Relaxed structures: Al6NAsSb4

In Al6NAsSb4, one Sb atom in 16 (site 1 of 4) was replaced by Se or Bi. All runs used one cell of 48 atoms, in which the atoms and the lattice relaxed.

Al6NAsSb4 (C2), relaxed in PBE0:
{"group": "C2", "cell": {"a": 5.77, "b": 17.127, "c": 5.783, "beta": 90.03}, "sites": [["Al", "4c", 0.2017, 0.5645, 0.3011], ["Al", "4c", 0.2128, 0.4308, 0.6897], ["Al", "4c", 0.2358, 0.7548, 0.761], ["As", "2b", 0, 0.8403, 0.5], ["N", "2b", 0, 0.4973, 0.5], ["Sb", "2a", 0, 0.3464, 0], ["Sb", "2a", 0, 0.655, 0], ["Sb", "2a", 0, 0.9978, 0], ["Sb", "2b", 0, 0.163, 0.5]]}

Al6NAsSb4 (C2), relaxed in HSE06:
{"group": "C2", "cell": {"a": 5.773, "b": 17.13, "c": 5.785, "beta": 90.03}, "sites": [["Al", "4c", 0.2015, 0.5644, 0.3012], ["Al", "4c", 0.2127, 0.4308, 0.6896], ["Al", "4c", 0.2358, 0.7548, 0.7611], ["As", "2b", 0, 0.8403, 0.5], ["N", "2b", 0, 0.4973, 0.5], ["Sb", "2a", 0, 0.3465, 0], ["Sb", "2a", 0, 0.6549, 0], ["Sb", "2a", 0, 0.9978, 0], ["Sb", "2b", 0, 0.163, 0.5]]}

Se substituting for Sb (site 1 of 4) in Al6NAsSb4 (C2), 1 in 16, relaxed in r2SCAN:
48
Lattice="-2.8773 8.5661 5.7823 2.8773 8.5661 -5.7823 -11.5142 0 -0.0025" pbc="T T T"
Sb -8.593 8.539 -5.763
Al -4.618 9.682 -4.081
Al -6.971 7.367 -3.98
Al -1.259 7.406 -3.984
Al 1.162 9.655 -4.036
As -8.653 5.828 -2.882
As -2.883 5.831 -2.885
N -5.753 8.544 -2.921
N -0.02 8.525 -2.897
Sb -8.581 11.336 -2.924
Sb -2.935 11.378 -2.914
Al -10.298 7.408 -1.8
Al -4.544 7.375 -1.807
Al -1.212 9.652 -1.767
Al -6.892 9.667 -1.72
Al -7.345 4.337 -1.37
Al -1.521 4.369 -1.384
Al -10.136 12.92 -1.431
Al -4.413 12.952 -1.363
Sb -0.02 11.223 -0.053
Sb -2.879 2.647 -0.001
Se -8.636 2.685 -0.002
Sb -11.475 5.908 0.002
Sb -5.796 5.908 -0.005
Sb -8.636 8.54 -0.002
Sb -2.879 8.487 -0.001
Sb -8.636 14.47 -0.002
Sb -2.879 14.542 -0.001
Sb -5.737 11.223 0.051
Al -9.926 4.337 1.367
Al -4.236 4.369 1.382
Al -7.135 12.92 1.428
Al -1.344 12.952 1.362
Al -10.379 9.667 1.716
Al -6.974 7.408 1.797
Al -1.213 7.375 1.806
Al -4.545 9.652 1.766
As -8.618 5.828 2.879
As -2.874 5.831 2.884
N -11.518 8.544 2.918
N -5.737 8.525 2.896
Sb -8.691 11.336 2.92
Sb -2.822 11.378 2.913
Al -10.3 7.367 3.977
Al -4.498 7.406 3.983
Al -6.919 9.655 4.035
Al -12.653 9.682 4.077
Sb -8.678 8.539 5.759

Se substituting for Sb (site 1 of 4) in Al6NAsSb4 (C2), 1 in 16, relaxed in PBEsol:
48
Lattice="-2.8688 8.5205 5.7711 2.8688 8.5205 -5.7711 -11.4912 0 -0.008" pbc="T T T"
Sb -8.58 8.487 -5.754
Al -4.611 9.631 -4.079
Al -6.959 7.328 -3.965
Al -1.264 7.374 -3.969
Al 1.158 9.599 -4.018
As -8.642 5.798 -2.881
As -2.879 5.795 -2.882
N -5.742 8.5 -2.923
N -0.027 8.483 -2.891
Sb -8.561 11.28 -2.923
Sb -2.935 11.33 -2.913
Al -4.54 7.339 -1.824
Al -10.282 7.379 -1.811
Al -1.228 9.594 -1.774
Al -6.876 9.609 -1.726
Al -7.343 4.314 -1.36
Al -1.523 4.35 -1.367
Al -10.119 12.847 -1.424
Al -4.41 12.889 -1.347
Sb -0.026 11.142 -0.057
Sb -2.873 2.615 -0.002
Se -8.618 2.652 -0.006
Sb -11.448 5.892 0
Sb -5.789 5.892 -0.012
Sb -2.873 8.416 -0.002
Sb -8.618 8.49 -0.006
Sb -8.618 14.403 -0.006
Sb -2.873 14.487 -0.002
Sb -5.719 11.142 0.053
Al -9.894 4.314 1.348
Al -1.335 12.889 1.343
Al -4.223 4.35 1.363
Al -7.118 12.847 1.412
Al -10.361 9.609 1.714
Al -1.205 7.339 1.82
Al -6.955 7.379 1.799
Al -4.518 9.594 1.77
As -8.595 5.798 2.869
As -2.866 5.795 2.878
N -11.495 8.5 2.911
N -5.718 8.483 2.887
Sb -8.676 11.28 2.911
Sb -2.81 11.33 2.909
Al -10.278 7.328 3.953
Al -4.481 7.374 3.965
Al -6.904 9.599 4.014
Al -12.626 9.631 4.067
Sb -8.657 8.487 5.742

Se substituting for Sb (site 1 of 4) in Al6NAsSb4 (C2), 1 in 16, relaxed in HSE06:
48
Lattice="-2.8703 8.5504 5.7738 2.8703 8.5504 -5.7738 -11.4883 0 -0.0035" pbc="T T T"
Sb -8.577 8.521 -5.756
Al -4.605 9.665 -4.072
Al -6.956 7.354 -3.97
Al -1.256 7.394 -3.972
Al 1.16 9.638 -4.027
As -8.636 5.814 -2.88
As -2.877 5.816 -2.881
N -5.741 8.53 -2.92
N -0.019 8.511 -2.892
Sb -8.563 11.318 -2.92
Sb -2.927 11.362 -2.908
Al -10.276 7.395 -1.802
Al -4.535 7.364 -1.812
Al -1.211 9.634 -1.768
Al -6.878 9.647 -1.722
Al -7.329 4.327 -1.365
Al -1.517 4.36 -1.375
Al -10.112 12.895 -1.424
Al -4.402 12.927 -1.354
Sb -0.018 11.195 -0.051
Sb -2.872 2.637 -0.001
Se -8.616 2.675 -0.003
Sb -11.449 5.904 0.003
Sb -5.783 5.904 -0.008
Sb -8.616 8.521 -0.003
Sb -2.872 8.468 -0.001
Sb -5.726 11.195 0.05
Sb -8.616 14.45 -0.003
Sb -2.872 14.524 -0.001
Al -9.903 4.327 1.36
Al -4.227 4.36 1.374
Al -7.12 12.895 1.419
Al -1.342 12.927 1.352
Al -10.354 9.647 1.717
Al -6.956 7.395 1.797
Al -1.209 7.364 1.811
Al -4.533 9.634 1.766
As -8.597 5.814 2.874
As -2.867 5.816 2.879
N -11.491 8.53 2.915
N -5.725 8.511 2.89
Sb -8.67 11.318 2.915
Sb -2.817 11.362 2.906
Al -10.276 7.354 3.965
Al -4.488 7.394 3.971
Al -6.904 9.638 4.025
Al -12.627 9.665 4.067
Sb -8.656 8.521 5.751

Bi substituting for Sb (site 1 of 4) in Al6NAsSb4 (C2), 1 in 16, relaxed in r2SCAN:
48
Lattice="-2.8951 8.5938 5.8055 2.8951 8.5938 -5.8055 -11.5701 0 0.0051" pbc="T T T"
Al 1.169 9.704 -4.062
Al -7.01 7.406 -4.006
Al -1.225 7.4 -4.002
Al -4.597 9.677 -4.022
As -2.89 5.848 -2.901
As -8.678 5.863 -2.91
N -5.782 8.534 -2.886
N 0.004 8.549 -2.902
Sb -8.682 11.395 -2.89
Sb -2.883 11.394 -2.89
Al -10.336 7.406 -1.797
Al -4.547 7.396 -1.786
Al -6.952 9.698 -1.743
Al -1.156 9.705 -1.741
Al -7.291 4.414 -1.418
Al -1.53 4.375 -1.396
Al -10.211 12.975 -1.383
Al -4.422 12.974 -1.389
Bi -8.678 2.667 0.004
Sb -2.893 2.667 0.001
Sb -5.777 5.955 0.014
Sb -0.008 5.955 -0.012
Sb -8.678 8.554 0.004
Sb -2.893 8.567 0.001
Sb -11.566 11.261 0.013
Sb -5.789 11.261 -0.006
Sb -8.678 14.543 0.004
Sb -2.893 14.542 0.001
Sb -5.782 17.146 0.008
Sb -0.003 17.146 -0.006
Al -10.064 4.414 1.426
Al -4.255 4.375 1.398
Al -7.144 12.975 1.391
Al -1.364 12.974 1.392
Al -4.629 9.705 1.743
Al -7.019 7.406 1.805
Al -1.238 7.396 1.788
Al -10.404 9.698 1.751
As -2.896 5.848 2.903
As -8.678 5.863 2.918
N -11.573 8.534 2.893
N -5.789 8.549 2.905
Sb -8.673 11.395 2.898
Sb -2.902 11.394 2.892
Al -10.345 7.406 4.013
Al -4.56 7.4 4.005
Al -12.758 9.677 4.03
Al -6.954 9.704 4.064

Bi substituting for Sb (site 1 of 4) in Al6NAsSb4 (C2), 1 in 16, relaxed in PBEsol:
48
Lattice="-2.8884 8.545 5.8 2.8884 8.545 -5.8 -11.5494 0 0.0021" pbc="T T T"
Al -6.998 7.372 -3.994
Al -1.223 7.366 -3.989
Al -4.586 9.61 -4.006
Al 1.167 9.642 -4.049
As -8.664 5.831 -2.912
As -2.885 5.815 -2.9
N -5.773 8.482 -2.882
N 0.004 8.5 -2.901
Sb -8.668 11.337 -2.889
Sb -2.878 11.334 -2.886
Al -10.318 7.372 -1.809
Al -4.54 7.36 -1.793
Al -6.942 9.634 -1.753
Al -1.153 9.642 -1.749
Al -7.283 4.394 -1.41
Al -1.532 4.35 -1.386
Al -10.199 12.904 -1.373
Al -4.418 12.902 -1.377
Bi -8.662 2.63 0.002
Sb -2.887 2.633 0.001
Sb -5.767 5.937 0.016
Sb -0.008 5.937 -0.015
Sb -8.662 8.502 0.002
Sb -2.887 8.519 0.001
Sb -11.544 11.177 0.011
Sb -5.78 11.177 -0.008
Sb -8.662 14.478 0.002
Sb -2.887 14.476 0.001
Sb -5.772 17.044 0.007
Sb -0.003 17.044 -0.006
Al -10.041 4.394 1.413
Al -4.243 4.35 1.387
Al -7.125 12.904 1.376
Al -1.356 12.902 1.378
Al -7.006 7.372 1.812
Al -1.235 7.36 1.794
Al -10.382 9.634 1.756
Al -4.622 9.642 1.75
As -8.66 5.831 2.915
As -2.89 5.815 2.901
N -11.551 8.482 2.885
N -5.779 8.5 2.902
Sb -8.656 11.337 2.892
Sb -2.897 11.334 2.887
Al -10.327 7.372 3.997
Al -4.552 7.366 3.99
Al -12.738 9.61 4.009
Al -6.942 9.642 4.05

Bi substituting for Sb (site 1 of 4) in Al6NAsSb4 (C2), 1 in 16, relaxed in PBE0:
48
Lattice="-2.8888 8.5762 5.7929 2.8888 8.5762 -5.7929 -11.547 0 0.0041" pbc="T T T"
Al 1.166 9.684 -4.052
Al -6.997 7.394 -3.996
Al -1.222 7.386 -3.994
Al -4.588 9.658 -4.016
As -8.66 5.848 -2.904
As -2.884 5.835 -2.895
N -5.77 8.519 -2.881
N 0.004 8.532 -2.896
Sb -8.666 11.372 -2.884
Sb -2.877 11.37 -2.884
Al -10.316 7.392 -1.795
Al -4.539 7.383 -1.784
Al -6.938 9.679 -1.741
Al -1.154 9.684 -1.738
Al -7.274 4.402 -1.41
Al -1.525 4.365 -1.388
Al -10.189 12.948 -1.375
Al -4.41 12.945 -1.382
Bi -8.66 2.661 0.003
Sb -2.887 2.659 0.001
Sb -5.766 5.946 0.013
Sb -0.008 5.946 -0.011
Sb -8.66 8.537 0.003
Sb -2.887 8.548 0.001
Sb -11.544 11.234 0.012
Sb -5.777 11.234 -0.006
Sb -8.66 14.52 0.003
Sb -2.887 14.514 0.001
Sb -5.769 17.11 0.007
Sb -0.004 17.11 -0.005
Al -10.046 4.402 1.417
Al -4.249 4.365 1.39
Al -7.131 12.948 1.381
Al -1.363 12.945 1.384
Al -10.383 9.679 1.747
Al -4.62 9.684 1.74
Al -7.005 7.392 1.801
Al -1.235 7.383 1.786
As -8.66 5.848 2.911
As -2.889 5.835 2.897
N -11.55 8.519 2.887
N -5.778 8.532 2.898
Sb -8.654 11.372 2.89
Sb -2.897 11.37 2.886
Al -10.324 7.394 4.003
Al -4.551 7.386 3.996
Al -12.733 9.658 4.023
Al -6.94 9.684 4.054

Bi substituting for Sb (site 1 of 4) in Al6NAsSb4 (C2), 1 in 16, relaxed in HSE06:
48
Lattice="-2.8903 8.5779 5.7952 2.8903 8.5779 -5.7952 -11.553 0 0.004" pbc="T T T"
Al 1.166 9.686 -4.053
Al -7 7.396 -3.997
Al -1.222 7.389 -3.994
Al -4.591 9.659 -4.017
As -2.886 5.836 -2.897
As -8.665 5.85 -2.906
N -5.774 8.52 -2.882
N 0.004 8.533 -2.898
Sb -8.671 11.374 -2.885
Sb -2.878 11.372 -2.885
Al -10.322 7.394 -1.797
Al -4.542 7.385 -1.785
Al -6.941 9.68 -1.743
Al -1.154 9.685 -1.74
Al -7.278 4.403 -1.411
Al -1.526 4.366 -1.389
Al -4.413 12.948 -1.382
Al -10.195 12.951 -1.375
Bi -8.665 2.66 0.003
Sb -2.888 2.659 0.001
Sb -5.769 5.948 0.013
Sb -0.008 5.948 -0.011
Sb -8.665 8.538 0.003
Sb -2.888 8.55 0.001
Sb -11.55 11.235 0.012
Sb -5.78 11.235 -0.006
Sb -8.665 14.524 0.003
Sb -2.888 14.518 0.001
Sb -5.772 17.113 0.007
Sb -0.004 17.113 -0.005
Al -10.051 4.403 1.417
Al -4.251 4.366 1.391
Al -1.363 12.948 1.384
Al -7.134 12.951 1.381
Al -10.389 9.68 1.749
Al -4.623 9.685 1.742
Al -7.008 7.394 1.803
Al -1.235 7.385 1.787
As -2.891 5.836 2.899
As -8.665 5.85 2.912
N -11.556 8.52 2.888
N -5.781 8.533 2.9
Sb -8.659 11.374 2.891
Sb -2.898 11.372 2.887
Al -10.33 7.396 4.003
Al -4.555 7.389 3.996
Al -12.739 9.659 4.023
Al -6.943 9.686 4.055
